Crystal record: BaEu3H4Cl4 (I4mm)

This crystal was modelled from EuHCl (P4/nmm) by replacing 25% of the Eu by Ba in an ordered pattern.

How was it computed?
The DFT code relaxed the cell in PBEsol, with the DFT code's soft PAW datasets, plane waves to 420 eV, Gaussian smearing of 0.02 eV. A copy was also relaxed with the hybrid HSE06.

Computing times, on virtual CPUs of a shared AMD EPYC server
Method | k-points | One run
PBEsol | 5×5×5 | 96 s on 1 CPU
r2SCAN | 5×5×5 | 93 s on 1 CPU
HSE06 | 3×3×3 | 94 s on 2 CPUs
One run is the wall time to compute the 12-atom cell from scratch, at fixed geometry with those k-points, plus any analysis of its bands, orbitals and charges, which differs between methods. Semilocal runs correct the energies, forces and stresses of HSE06 for a coarse k-mesh, and a single run's time leaves them out.

PBEsol: Without U the 4f levels lie too near the Fermi level. HSE06: An open 4f shell can settle in one of several states, which need not be the lowest. The HSE06 k-mesh is coarse, which can put its gap about 0.05 eV off. Bulk BaEu3H4Cl4 was computed with parallel spins. At its relaxed geometry under PBEsol, the lower of two antiparallel starts ends within 15 meV per magnetic atom, so the true order is left open.

Where are the atoms?
The crystal is tetragonal (I4mm). Its primitive cell in extended XYZ format, in Å:
12
Lattice="0 0 -5.721 -5.721 0 0 2.8605 6.8625 2.8605" pbc="T T T"
H 2.794 6.81 2.794
H 0.066 6.81 0.066
H 0.066 6.81 2.794
H 2.794 6.81 0.066
Cl 1.43 4.543 1.43
Cl -1.43 4.514 -1.43
Cl -4.291 2.459 -1.43
Cl -1.43 2.459 -4.291
Ba -4.291 1.433 -4.291
Eu -1.43 1.332 -1.43
Eu 1.43 5.459 -1.43
Eu -1.43 5.459 1.43

What is known of its stability?
At 0 K, PBEsol finds no imaginary vibration at the zone centre, though the machine-learned potential PET-OMat-S finds it unstable, with imaginary vibration in a supercell of 48 atoms (down to 100i cm⁻¹). Its PBEsol energy of mixing from EuHCl and BaHCl in the P4/nmm structure is +22 meV/atom.

What does the calculation predict?
Band gap (eV): PBEsol gives 0.17, HSE06 gives 2.59
Formation energy (eV/atom): PBEsol gives −1.608, HSE06 gives −1.683
Spin moment per atom (μB): PBEsol gives 1.75, HSE06 gives 1.75
Volume per atom (Å³): PBEsol gives 18.72, HSE06 gives 20.33

The PBEsol gap is so narrow that the bands may be crossed or inverted.